Relaxed structures from a DFT study of H on O's site in BeO (P63mc)

They can include metastable forms and reference structures, such as a clean host or a free molecule. Learned potentials proposed many of the starting structures, and made any amorphous part.

A periodic cell (Be112HO111, charge -3), relaxed in r2SCAN:
224
Lattice="-1.3454 11.6517 -4.3705 -9.4179 6.991 4.3705 9.4179 -2.3303 8.741" pbc="T T T"
O -2.638 10.928 -2.752
O -1.341 8.556 -2.719
O 0.039 10.851 -2.716
Be -2.119 12.605 -2.492
Be -1.333 10.149 -2.175
O -0.019 3.164 -0.644
O -1.356 5.482 -0.582
O -2.694 7.787 -0.538
O 0.002 7.767 -0.536
O -4.032 10.105 -0.534
O -1.329 10.092 -0.518
O 1.369 10.064 -0.523
O -5.395 12.431 -0.532
O -6.731 14.759 -0.53
O -2.7 12.383 -0.328
Be -0.077 1.597 -0.031
Be -1.373 3.899 -0.002
Be -2.692 6.227 0.004
Be -0.014 6.206 -0.005
Be 1.35 8.531 0.003
Be -4.035 8.568 -0.004
Be -1.343 8.556 0.002
Be -5.364 10.895 -0.008
Be -2.67 10.903 0.038
Be 0.017 10.866 0.046
Be 2.691 10.871 0.001
Be -6.716 13.206 -0.006
Be -3.984 13.19 -0.004
Be -8.068 15.541 -0.002
O -1.522 4.056 1.533
O 1.325 3.805 1.62
O -4.101 3.922 1.648
O -0.005 6.211 1.645
O -2.729 6.279 1.649
O 4.023 8.531 1.643
O -6.729 8.557 1.638
O -8.067 10.885 1.62
O 2.682 10.875 1.648
O -9.418 13.213 1.637
O -5.399 6.235 1.654
O 2.669 6.183 1.656
O -1.343 8.54 1.66
O 1.346 8.53 1.657
O -4.052 8.561 1.654
O -2.691 10.835 1.71
O 0.005 10.847 1.695
O -5.383 10.88 1.653
O -6.734 13.203 1.652
O -4.059 13.213 1.693
O -8.067 15.526 1.651
O -5.387 15.532 1.651
Be 0.159 2.498 1.865
O -1.328 13.191 1.861
Be -2.591 3.053 2.146
Be 2.653 3.069 2.2
Be 1.291 5.349 2.188
Be -4.041 5.437 2.176
Be -1.38 5.434 2.168
Be 4.018 5.423 2.19
Be -0.003 7.749 2.184
Be 2.679 7.741 2.186
Be -5.39 7.777 2.188
Be -2.706 7.786 2.186
Be -6.729 10.104 2.18
Be -4.039 10.105 2.199
Be -1.346 10.094 2.208
Be 1.342 10.09 2.199
Be 4.022 10.093 2.175
Be -8.076 12.429 2.181
Be -5.377 12.433 2.19
Be -2.661 12.44 2.155
Be -0.02 12.44 2.197
Be -9.42 14.767 2.184
Be -6.723 14.751 2.181
Be -4.034 14.751 2.188
Be -8.065 17.082 2.194
Be 1.352 0.771 2.274
H -1.04 2.179 2.412
O 4.074 0.769 3.845
Be -0.01 1.567 3.753
O -2.681 3.102 3.84
O 5.385 3.111 3.837
O -6.727 5.441 3.838
O -4.037 5.441 3.838
O -1.352 5.447 3.839
O 1.349 5.429 3.84
O 4.038 5.437 3.843
O -8.07 7.767 3.785
O -5.386 7.767 3.837
O -2.698 7.776 3.843
O -0.003 7.76 3.84
O 2.686 7.757 3.835
O 5.377 7.77 3.83
O -6.737 10.091 3.823
O 1.339 10.084 3.846
O 3.999 10.081 3.794
O -8.081 12.426 3.828
O -5.399 12.416 3.849
O -6.727 14.741 3.838
O -4.045 14.752 3.849
O 1.48 0.698 3.941
O 2.709 3.097 3.857
O -4.054 10.091 3.855
O -1.35 10.09 3.863
O -2.717 12.413 3.879
O 0.024 12.412 3.887
O 0.038 3.14 4.065
Be -4.01 3.868 4.349
Be -1.35 13.206 4.334
Be 2.706 1.542 4.419
Be 5.387 1.556 4.369
Be -1.306 3.845 4.367
Be 1.337 3.854 4.413
Be 4.031 3.881 4.377
Be -8.082 6.248 4.38
Be -5.381 6.212 4.37
Be -2.686 6.204 4.362
Be -0.005 6.188 4.361
Be 2.681 6.204 4.366
Be 5.381 6.232 4.375
Be -6.763 8.535 4.381
Be -4.049 8.542 4.376
Be -1.349 8.539 4.372
Be 1.343 8.536 4.37
Be 4.035 8.555 4.365
Be 6.731 8.586 4.359
Be -8.111 10.848 4.36
Be -5.405 10.863 4.381
Be -2.705 10.877 4.376
Be 0 10.873 4.382
Be 2.69 10.87 4.38
Be -6.743 13.184 4.379
Be -4.044 13.193 4.373
Be 1.35 13.2 4.388
Be -5.383 15.522 4.368
O 5.163 10.935 5.91
O 6.705 -0.771 5.981
O 5.379 1.567 6.011
O 4.051 3.9 6.03
O 6.722 3.903 6.009
O -5.37 6.205 6.025
O -2.693 6.215 6.021
O 0.003 6.209 6.023
O 2.698 6.223 6.022
O 5.394 6.248 6.021
O -6.686 8.521 6.025
O -4.029 8.541 6.025
O -1.346 8.54 6.023
O 1.34 8.539 6.021
O 4.032 8.551 6.012
O -5.393 10.864 6.031
O -2.703 10.87 6.033
O -0.022 10.87 6.034
O 2.622 10.875 6.023
O -4.054 13.2 6.032
O -1.357 13.206 6.023
O 1.326 13.215 6.037
O -2.705 15.527 6.001
O 2.716 1.565 6.066
O -1.368 3.895 6.063
O 1.389 3.905 6.08
Be 6.719 0.783 6.538
Be 0.006 3.072 6.517
Be 8.067 3.122 6.542
Be -4.034 5.425 6.548
Be -2.692 7.762 6.548
Be 0.002 7.759 6.546
Be 2.706 7.776 6.548
Be 4.027 10.129 6.54
Be -1.352 14.764 6.545
Be 4.038 0.781 6.572
Be 2.701 3.113 6.582
Be 5.385 3.117 6.56
Be -1.347 5.423 6.552
Be 1.357 5.434 6.564
Be 4.051 5.46 6.554
Be 6.729 5.464 6.554
Be -5.377 7.758 6.566
Be 5.427 7.857 6.555
Be -4.05 10.095 6.558
Be -1.357 10.099 6.553
Be 1.327 10.101 6.556
Be -2.698 12.434 6.55
Be -0.013 12.437 6.551
Be 2.691 12.435 6.55
Be -4.043 14.758 6.554
O 8.017 -1.567 8.101
O 6.704 0.791 8.145
O 4.038 0.772 8.215
O 0.002 3.13 8.238
O 2.701 3.11 8.23
O 5.38 3.12 8.204
O -4.034 5.426 8.2
O -1.348 5.446 8.203
O 4.038 5.448 8.205
O 1.351 5.453 8.212
O -2.686 7.772 8.192
O 0.001 7.775 8.192
O 2.695 7.776 8.198
O -1.351 10.108 8.199
O 1.335 10.102 8.204
O -2.692 12.439 8.206
O -0.005 12.436 8.207
O -1.344 14.767 8.192
Be 6.704 -0.761 8.739
Be -1.343 3.877 8.729
Be 1.341 3.886 8.74
Be 4.04 3.891 8.75
Be -2.696 6.214 8.724
Be -0.001 6.218 8.728
Be 2.695 6.226 8.737
Be -1.349 8.553 8.722
Be 1.353 8.553 8.726
Be -2.696 10.888 8.737
Be -0.001 10.885 8.735
Be -1.346 13.228 8.743
Be 5.391 1.551 8.765
O -1.359 8.561 10.348
O 1.34 3.89 10.387
O -0.009 6.221 10.356
Be 2.683 3.116 10.93
Be -1.368 5.438 10.884
Be 1.337 5.445 10.916
Be -0.011 7.786 10.882

A periodic cell (Be112HO111, charge -2, atomic moments summing to 0.6 μB), relaxed in r2SCAN:
224
Lattice="-1.3454 11.6517 -4.3705 -9.4179 6.991 4.3705 9.4179 -2.3303 8.741" pbc="T T T"
O -0.026 10.871 -2.759
O -1.349 8.539 -2.719
O -2.741 10.813 -2.718
O -4.027 13.19 -2.722
Be -1.344 10.139 -2.191
Be -2.648 12.396 -2.154
O -0.014 3.142 -0.617
O -1.343 5.44 -0.535
O -2.69 7.762 -0.531
O -0.001 7.772 -0.532
O -4.053 10.076 -0.521
O -1.355 10.096 -0.525
O 1.341 10.098 -0.531
O -5.397 12.428 -0.526
O -2.779 12.376 -0.48
O -6.723 14.758 -0.53
Be 0.073 1.525 -0.098
Be -1.325 3.869 -0.009
Be -2.683 6.21 0.002
Be 0.004 6.218 0.002
Be -4.036 8.537 0.004
Be -1.345 8.558 -0.001
Be 1.343 8.561 -0.004
Be -5.378 10.876 0.005
Be -2.695 10.873 0.026
Be -0.012 10.909 0.013
Be -6.727 13.207 0.004
Be -4.033 13.197 0.028
Be -8.071 15.544 0.007
H 0.751 2.073 1.018
O -1.306 3.851 1.64
O -5.371 6.205 1.647
O -6.708 8.55 1.62
O -8.066 10.884 1.628
O -9.419 13.209 1.649
O -4.016 3.875 1.657
O 1.385 3.97 1.657
O -2.68 6.2 1.652
O 0.002 6.225 1.654
O 2.704 6.244 1.655
O -4.03 8.536 1.653
O -1.346 8.54 1.656
O 1.348 8.548 1.655
O 4.04 8.557 1.653
O -0.003 10.848 1.69
O -5.381 10.877 1.655
O -2.696 10.859 1.677
O 2.691 10.877 1.657
O -6.733 13.212 1.655
O -4.054 13.211 1.676
O -8.077 15.544 1.653
O -5.386 15.539 1.654
O -1.36 13.207 1.807
Be 0.774 1.035 1.874
Be -2.646 3.079 2.189
Be 0.076 3.054 2.226
Be 2.677 3.079 2.18
Be -4.024 5.427 2.189
Be -1.323 5.412 2.186
Be 4.037 5.442 2.189
Be 1.361 5.461 2.197
Be -5.375 7.763 2.186
Be -2.684 7.76 2.187
Be 0 7.772 2.185
Be 2.696 7.782 2.187
Be -6.727 10.098 2.182
Be -4.034 10.097 2.195
Be -1.346 10.101 2.198
Be 1.339 10.105 2.193
Be 4.037 10.107 2.186
Be -8.073 12.433 2.187
Be -5.383 12.433 2.196
Be -2.666 12.444 2.185
Be -0.032 12.444 2.153
Be -9.42 14.774 2.185
Be -6.736 14.773 2.187
Be -4.037 14.758 2.194
Be -8.114 17.15 2.182
Be 0.017 1.526 3.742
O -8.013 7.721 3.719
O 4.045 0.778 3.845
O -2.686 3.103 3.844
O 2.691 3.112 3.847
O 5.382 3.11 3.84
O -6.717 5.426 3.826
O -4.033 5.433 3.837
O -1.348 5.445 3.838
O 4.038 5.441 3.842
O -5.364 7.76 3.82
O -2.686 7.767 3.837
O 0.002 7.772 3.84
O 2.698 7.777 3.841
O 5.382 7.77 3.836
O -6.732 10.107 3.817
O -4.043 10.094 3.845
O 1.355 10.095 3.85
O 4.045 10.1 3.839
O -8.073 12.439 3.831
O -5.39 12.431 3.845
O -6.728 14.765 3.838
O -4.043 14.761 3.846
O 0 3.191 3.885
O 1.356 5.462 3.85
O -1.348 10.094 3.854
O -2.712 12.418 3.872
O 0.015 12.419 3.867
O 1.371 0.752 3.991
Be -1.345 13.202 4.346
Be 4.019 -0.765 4.366
Be 2.652 1.54 4.371
Be 5.37 1.552 4.367
Be -4.026 3.88 4.372
Be -1.336 3.88 4.393
Be 1.346 3.88 4.39
Be 4.024 3.877 4.368
Be -8.074 6.222 4.369
Be -5.386 6.218 4.373
Be -2.689 6.213 4.369
Be 0.003 6.212 4.371
Be 2.695 6.219 4.374
Be 5.382 6.218 4.372
Be -6.729 8.544 4.392
Be -4.041 8.541 4.378
Be -1.345 8.545 4.373
Be 1.35 8.546 4.371
Be 4.046 8.549 4.375
Be 6.742 8.56 4.388
Be -8.081 10.866 4.381
Be -5.393 10.872 4.382
Be -2.699 10.876 4.379
Be 0.004 10.88 4.371
Be 2.702 10.874 4.375
Be -6.731 13.21 4.375
Be -4.039 13.203 4.379
Be 1.348 13.196 4.371
Be -5.384 15.542 4.371
O 6.725 -0.769 6.009
O 5.387 1.554 6.024
O -1.359 3.891 6.04
O 1.356 3.889 6.041
O 4.041 3.88 6.025
O 6.728 3.884 6.022
O -5.383 6.218 6.019
O -2.693 6.216 6.021
O -0.002 6.216 6.024
O 2.694 6.217 6.026
O 5.372 6.195 6.023
O -4.012 8.546 6.023
O -1.34 8.545 6.025
O 1.346 8.546 6.023
O 4.029 8.541 6.026
O -6.626 8.587 5.982
O -5.364 10.898 6.026
O -2.687 10.875 6.032
O 0.004 10.872 6.029
O 2.699 10.873 6.026
O -4.034 13.214 6.031
O -1.342 13.201 6.022
O 1.359 13.199 6.027
O -2.691 15.537 6.014
O 2.71 1.56 6.055
Be -0.003 3.069 6.548
Be -1.342 14.756 6.546
Be 4.031 0.782 6.56
Be 6.73 0.78 6.552
Be 2.69 3.096 6.559
Be 5.383 3.104 6.555
Be 8.073 3.11 6.555
Be -4.051 5.444 6.553
Be -1.351 5.432 6.556
Be 1.346 5.429 6.554
Be 4.036 5.426 6.553
Be 6.73 5.441 6.557
Be 5.371 7.748 6.568
Be -5.412 7.784 6.555
Be -2.694 7.77 6.553
Be 0.001 7.768 6.551
Be 2.692 7.769 6.554
Be -4.042 10.097 6.555
Be -1.345 10.102 6.554
Be 1.35 10.102 6.556
Be 4.053 10.095 6.564
Be -2.688 12.432 6.554
Be 0.003 12.432 6.552
Be 2.706 12.426 6.56
Be -4.032 14.765 6.561
O 8.07 -1.553 8.163
O 4.05 0.773 8.219
O 6.733 0.776 8.202
O -0.004 3.124 8.231
O 2.698 3.103 8.213
O 5.388 3.102 8.209
O -4.04 5.441 8.206
O -1.35 5.445 8.205
O 1.349 5.441 8.202
O 4.039 5.427 8.203
O -2.69 7.772 8.203
O 0 7.774 8.199
O 2.691 7.771 8.2
O -1.345 10.104 8.205
O 1.343 10.104 8.205
O -2.691 12.429 8.209
O 0.001 12.43 8.206
O -1.349 14.754 8.188
Be 6.756 -0.781 8.747
Be 5.395 1.546 8.747
Be -1.343 3.885 8.739
Be 1.345 3.874 8.729
Be 4.039 3.875 8.741
Be -2.698 6.219 8.733
Be 0.001 6.215 8.727
Be 2.699 6.216 8.727
Be -1.351 8.55 8.73
Be 1.35 8.549 8.731
Be -2.695 10.878 8.74
Be -0.001 10.882 8.741
Be -1.345 13.216 8.745
O 1.356 3.865 10.365
O 0.006 6.215 10.363
O -1.352 8.554 10.369
Be 2.697 3.102 10.926
Be -1.344 5.438 10.907
Be 1.372 5.421 10.873
Be 0 7.779 10.892

A periodic cell (Be112HO111, atomic moments summing to 0.5 μB), relaxed in r2SCAN:
224
Lattice="-1.3454 11.6517 -4.3705 -9.4179 6.991 4.3705 9.4179 -2.3303 8.741" pbc="T T T"
O -1.346 8.555 -2.72
O -2.667 10.947 -2.697
O 0.021 10.856 -2.736
O -4.074 13.212 -2.721
Be -1.345 10.117 -2.183
Be -2.747 12.53 -2.085
O 0.005 3.083 -0.536
O -1.343 5.432 -0.535
O -2.687 7.768 -0.536
O 0 7.765 -0.533
O -4.038 10.096 -0.532
O -1.346 10.101 -0.532
O 1.346 10.098 -0.538
O -5.393 12.43 -0.529
O -2.737 12.411 -0.467
O -6.727 14.754 -0.532
Be 0.085 1.504 -0.145
Be -1.345 3.874 0.003
Be -2.689 6.213 -0.002
Be -0.001 6.209 0.003
Be -4.033 8.544 -0.003
Be -1.343 8.545 0
Be 1.344 8.542 0.001
Be -5.382 10.876 0.003
Be -2.699 10.864 0.021
Be -0.004 10.88 -0.011
Be -6.734 13.203 0.005
Be -4.06 13.212 0.033
Be -8.069 15.529 -0.002
Be -5.386 15.537 0.006
H 0.319 1.367 1.293
O -1.371 3.914 1.649
O -5.381 6.214 1.644
O -2.696 6.223 1.65
O -6.71 8.549 1.624
O -4.032 8.546 1.648
O -8.073 10.873 1.649
O 0 10.881 1.641
O 2.692 10.874 1.649
O -1.345 13.204 1.644
O 1.294 3.83 1.673
O -4.042 3.886 1.653
O -0.003 6.213 1.655
O 2.679 6.201 1.657
O -1.342 8.546 1.651
O 1.346 8.544 1.651
O 4.036 8.541 1.656
O -5.381 10.877 1.655
O -2.692 10.867 1.666
O -9.42 13.205 1.653
O -6.732 13.201 1.659
O -4.048 13.209 1.673
O -8.069 15.529 1.651
O -5.386 15.534 1.659
Be 1.412 0.737 2.127
Be -2.691 3.107 2.196
Be 2.671 3.097 2.189
Be -4.037 5.438 2.183
Be 1.33 5.415 2.191
Be 4.031 5.434 2.189
Be -1.355 5.455 2.188
Be -5.373 7.767 2.175
Be -2.689 7.773 2.184
Be 0.002 7.767 2.186
Be 2.688 7.763 2.188
Be -6.725 10.097 2.179
Be -4.037 10.096 2.19
Be -1.343 10.099 2.186
Be 1.345 10.1 2.181
Be 4.036 10.096 2.187
Be -8.076 12.423 2.193
Be -5.386 12.427 2.197
Be -2.69 12.429 2.185
Be -0.005 12.433 2.18
Be -9.419 14.76 2.186
Be -6.728 14.752 2.191
Be -4.042 14.761 2.2
Be -8.058 17.075 2.183
Be -0.116 3.108 2.286
O -8.005 7.727 3.737
O 1.331 0.785 3.786
O 4.036 0.775 3.831
O 2.688 3.108 3.839
O 5.381 3.108 3.835
O -6.714 5.423 3.826
O -4.033 5.437 3.836
O -1.351 5.447 3.841
O 1.348 5.444 3.84
O 4.042 5.443 3.839
O -5.364 7.764 3.827
O -2.687 7.772 3.836
O 0.003 7.769 3.837
O 2.695 7.77 3.838
O 5.395 7.779 3.846
O -6.73 10.09 3.835
O -4.04 10.097 3.841
O -1.343 10.098 3.837
O 1.345 10.099 3.832
O 4.043 10.099 3.836
O -8.077 12.413 3.848
O -5.386 12.423 3.845
O -2.693 12.428 3.84
O 0.001 12.428 3.834
O -6.729 14.752 3.843
O -4.04 14.758 3.846
O -2.697 3.112 3.853
O -0.006 3.157 3.904
Be -0.024 1.568 4.336
Be -8.054 6.201 4.345
Be -6.709 8.534 4.345
Be 4.037 -0.777 4.37
Be 2.685 1.556 4.358
Be 5.382 1.555 4.37
Be -1.363 3.902 4.402
Be 1.351 3.899 4.389
Be 4.038 3.886 4.368
Be -5.375 6.211 4.364
Be -2.692 6.22 4.372
Be 0.001 6.217 4.373
Be 2.694 6.218 4.371
Be 5.389 6.222 4.372
Be -4.029 8.544 4.37
Be -1.342 8.545 4.371
Be 1.348 8.547 4.37
Be 4.042 8.549 4.372
Be 6.744 8.566 4.388
Be -8.084 10.851 4.389
Be -5.387 10.87 4.374
Be -2.691 10.875 4.37
Be 0 10.876 4.37
Be 2.692 10.874 4.368
Be -6.732 13.195 4.378
Be -4.039 13.204 4.375
Be -1.346 13.204 4.367
Be -5.383 15.532 4.377
O 6.729 -0.779 6.023
O 2.688 1.551 6.01
O 5.382 1.553 6.02
O -1.355 3.89 6.041
O 1.353 3.889 6.033
O 4.043 3.886 6.018
O 6.729 3.886 6.021
O -5.374 6.211 6.018
O -2.691 6.217 6.025
O 0.001 6.214 6.025
O 2.696 6.22 6.022
O 5.393 6.231 6.022
O -6.703 8.535 6.004
O -4.03 8.543 6.021
O -1.343 8.544 6.022
O 1.346 8.546 6.021
O 4.039 8.55 6.023
O -5.396 10.87 6.026
O -2.695 10.875 6.022
O -0.004 10.874 6.021
O 2.68 10.874 6.019
O -4.04 13.204 6.028
O -1.347 13.203 6.02
O 1.345 13.199 6.017
O -2.688 15.536 6.021
Be 4.045 5.443 6.55
Be -1.343 14.756 6.549
Be 4.035 0.776 6.551
Be 6.727 0.776 6.557
Be 0 3.105 6.551
Be 2.696 3.107 6.551
Be 5.385 3.107 6.556
Be 8.072 3.107 6.557
Be -4.033 5.435 6.558
Be -1.346 5.44 6.563
Be 1.351 5.44 6.555
Be 6.731 5.443 6.555
Be -5.365 7.763 6.553
Be -2.687 7.769 6.557
Be 0.002 7.768 6.554
Be 2.695 7.772 6.553
Be 5.396 7.793 6.559
Be -4.041 10.098 6.555
Be -1.348 10.098 6.555
Be 1.34 10.099 6.556
Be 4.016 10.099 6.559
Be -2.692 12.428 6.556
Be -0.002 12.427 6.554
Be 2.689 12.426 6.556
Be -4.033 14.76 6.561
O 8.096 -1.547 8.205
O 4.037 0.775 8.203
O 6.728 0.775 8.207
O -0.002 3.105 8.203
O 2.698 3.102 8.198
O 5.385 3.105 8.206
O -4.036 5.435 8.21
O -1.344 5.44 8.211
O 1.349 5.438 8.203
O 4.044 5.437 8.197
O -2.691 7.768 8.208
O 0.001 7.768 8.205
O 2.693 7.771 8.201
O -1.347 10.098 8.207
O 1.341 10.098 8.208
O -2.688 12.43 8.207
O 0 12.428 8.207
O -1.339 14.762 8.204
Be 6.736 -0.774 8.744
Be 2.693 1.551 8.737
Be 5.382 1.552 8.743
Be -1.345 3.882 8.74
Be 1.35 3.875 8.722
Be 4.04 3.883 8.734
Be -2.69 6.214 8.742
Be 0.003 6.214 8.735
Be 2.702 6.217 8.725
Be -1.345 8.545 8.74
Be 1.347 8.545 8.738
Be -2.691 10.877 8.741
Be -0.002 10.874 8.742
Be -1.344 13.209 8.741
O 1.35 3.866 10.365
O 0.007 6.21 10.384
O -1.343 8.542 10.392
Be 2.696 3.099 10.915
Be -1.343 5.434 10.916
Be 1.376 5.419 10.864
Be 0.003 7.767 10.916

A periodic cell (Be52HO51, charge -1), relaxed in r2SCAN:
104
Lattice="6.7271 6.991 0 -2.6908 9.3213 0 4.0363 2.3303 8.741" pbc="T T T"
Be 0.14 1.634 0.012
Be 0.009 6.188 0.006
Be 2.673 6.197 0.006
Be 5.389 6.238 0.01
Be 4.052 8.541 0.01
Be 1.335 8.554 0.005
Be 2.652 10.865 0.007
Be 4.026 13.2 0.005
Be 1.304 3.714 0.066
Be -0.179 10.93 0.07
H 1.182 2.227 0.677
O -1.356 8.558 1.644
O 5.386 10.859 1.647
O 1.343 3.926 1.737
O 4.034 3.885 1.654
O -0.01 6.221 1.661
O 2.691 6.219 1.662
O 5.385 6.22 1.66
O 1.348 8.538 1.661
O 4.045 8.541 1.659
O 0.039 10.857 1.739
O 2.696 10.871 1.663
O 4.035 13.202 1.656
Be 2.686 3.107 2.219
Be 4.037 5.445 2.185
Be 1.338 5.451 2.207
Be -0.006 7.78 2.186
Be 2.7 7.768 2.186
Be 5.455 7.811 2.195
Be 6.723 10.029 2.203
Be -1.41 10.136 2.196
Be 1.353 10.086 2.206
Be 4.047 10.086 2.185
Be 2.686 12.425 2.185
Be 5.387 12.417 2.186
Be 4.033 14.77 2.184
O 4.03 5.435 3.837
O -0.008 7.768 3.841
O 2.688 7.769 3.84
O 4.043 10.092 3.841
O 2.688 12.421 3.836
O 5.377 12.423 3.838
O 4.035 14.757 3.837
O 2.69 3.108 3.865
O 1.334 5.449 3.858
O 5.369 7.759 3.865
O 8.073 7.765 3.866
O 1.351 10.086 3.857
O 6.723 10.103 3.871
Be 1.34 3.887 4.385
Be 4.032 3.882 4.372
Be 2.68 6.219 4.367
Be 5.376 6.214 4.372
Be 1.342 8.539 4.377
Be 4.036 8.537 4.38
Be 6.718 8.54 4.364
Be 0 10.872 4.382
Be 2.693 10.859 4.366
Be 5.381 10.873 4.386
Be 4.033 13.203 4.367
Be 6.715 13.206 4.381
Be 5.378 15.54 4.375
O 4.032 3.881 6.006
O 2.661 6.224 5.999
O 5.378 6.208 6.012
O 1.333 8.536 6.025
O 4.031 8.533 6.032
O 6.72 8.539 6.039
O 9.419 8.547 6.037
O 2.69 10.843 5.998
O 5.374 10.873 6.036
O 8.07 10.876 6.039
O 4.032 13.203 6.005
O 6.707 13.206 6.03
O 5.382 15.539 6.019
Be 4.01 5.448 6.52
Be 2.69 12.399 6.517
Be 2.7 3.114 6.583
Be 5.379 7.747 6.588
Be 2.681 7.764 6.561
Be 8.068 7.771 6.567
Be 1.34 10.089 6.56
Be 4.035 10.084 6.565
Be 6.723 10.092 6.572
Be 5.358 12.43 6.591
Be 8.054 12.429 6.564
Be 4.035 14.758 6.553
Be 6.714 14.756 6.567
O 3.934 5.495 8.107
O 2.692 12.31 8.101
O 6.76 5.458 8.169
O 5.376 7.744 8.227
O 2.672 7.775 8.209
O 8.078 7.776 8.217
O 4.04 10.069 8.212
O 6.726 10.094 8.218
O 9.439 10.113 8.229
O 5.357 12.426 8.225
O 8.041 12.429 8.21
O 6.722 14.757 8.214
O 8.06 17.07 8.209
Be 2.688 10.847 8.723
Be 9.387 13.209 8.725
Be 5.374 15.538 8.735

A periodic cell (Be52HO51, charge -1), relaxed in r2SCAN:
104
Lattice="6.7271 6.991 0 -2.6908 9.3213 0 4.0363 2.3303 8.741" pbc="T T T"
Be 1.325 3.86 0.005
Be 5.395 6.231 0.012
Be 4.063 8.54 0.01
Be 2.69 10.867 0
H 0.623 1.77 0.971
O 4.035 3.884 1.649
O -0.018 6.219 1.648
O 1.335 8.544 1.648
O -1.383 8.59 1.611
O 5.393 10.836 1.63
O 0.018 10.877 1.648
O 2.7 10.868 1.649
O 4.036 13.205 1.644
O 1.322 3.861 1.659
O 2.679 6.207 1.656
O 5.38 6.239 1.66
O 4.039 8.535 1.657
Be 1.184 0.867 2.12
Be 2.673 3.094 2.175
Be 1.327 5.417 2.182
Be 4.032 5.443 2.181
Be -0.028 7.795 2.173
Be 2.682 7.762 2.183
Be 6.685 9.973 2.222
Be 1.33 10.099 2.184
Be 4.051 10.075 2.186
Be 2.688 12.425 2.174
Be 5.386 12.408 2.175
Be 4.027 14.786 2.174
Be 5.386 7.8 2.307
O 2.683 3.101 3.831
O 1.337 5.439 3.833
O 4.02 5.417 3.833
O -0.019 7.761 3.825
O 2.658 7.769 3.834
Be 6.679 8.524 3.827
O 1.343 10.092 3.831
O 4.038 10.085 3.837
O 2.69 12.42 3.822
O 5.371 12.422 3.822
O 4.029 14.763 3.823
O 5.265 7.703 3.925
O 8.111 7.744 3.855
O 6.722 10.163 3.882
Be 4.024 3.869 4.348
Be 2.689 10.854 4.346
Be 4.042 13.212 4.341
Be 1.338 3.88 4.381
Be 2.674 6.215 4.353
Be 5.366 6.192 4.391
Be 1.321 8.542 4.362
Be 4.002 8.534 4.407
Be -0.019 10.867 4.369
Be 5.381 10.87 4.389
Be 6.717 13.2 4.358
Be 5.371 15.552 4.373
O 4.042 3.877 5.995
O 2.675 6.22 5.996
O 5.387 6.195 6.019
O 1.33 8.538 6.017
O 4.014 8.539 6.044
O 9.423 8.549 6.026
O 2.691 10.844 5.98
O 5.37 10.873 6.034
O 8.082 10.877 6.031
O 4.055 13.206 5.978
O 6.725 13.199 6.014
O 5.378 15.528 6.027
O 6.722 8.541 6.123
Be 2.692 3.103 6.542
Be 4.031 5.458 6.501
Be 5.408 7.773 6.543
Be 8.043 7.784 6.543
Be 1.336 10.093 6.542
Be 6.73 10.06 6.548
Be 2.726 12.398 6.463
Be 2.679 7.765 6.558
Be 4.037 10.085 6.558
Be 5.382 12.421 6.553
Be 8.069 12.421 6.552
Be 4.036 14.753 6.55
Be 6.714 14.755 6.552
O 2.767 12.358 8.049
O 4.02 5.479 8.107
O 6.722 5.427 8.2
O 2.678 7.764 8.208
O 5.377 7.754 8.226
O 8.092 7.767 8.226
O 4.045 10.08 8.207
O 6.743 10.104 8.229
O 9.469 10.114 8.21
O 5.392 12.424 8.202
O 8.073 12.425 8.203
O 6.723 14.752 8.205
O 8.073 17.082 8.194
Be 4.16 3.907 8.504
Be 4.039 8.531 8.738
Be 6.729 8.537 8.731
Be 2.697 10.871 8.703
Be 5.391 10.871 8.738
Be 4.019 13.192 8.738
Be 9.422 13.193 8.721
Be 5.375 15.536 8.739
Be 8.066 15.534 8.737
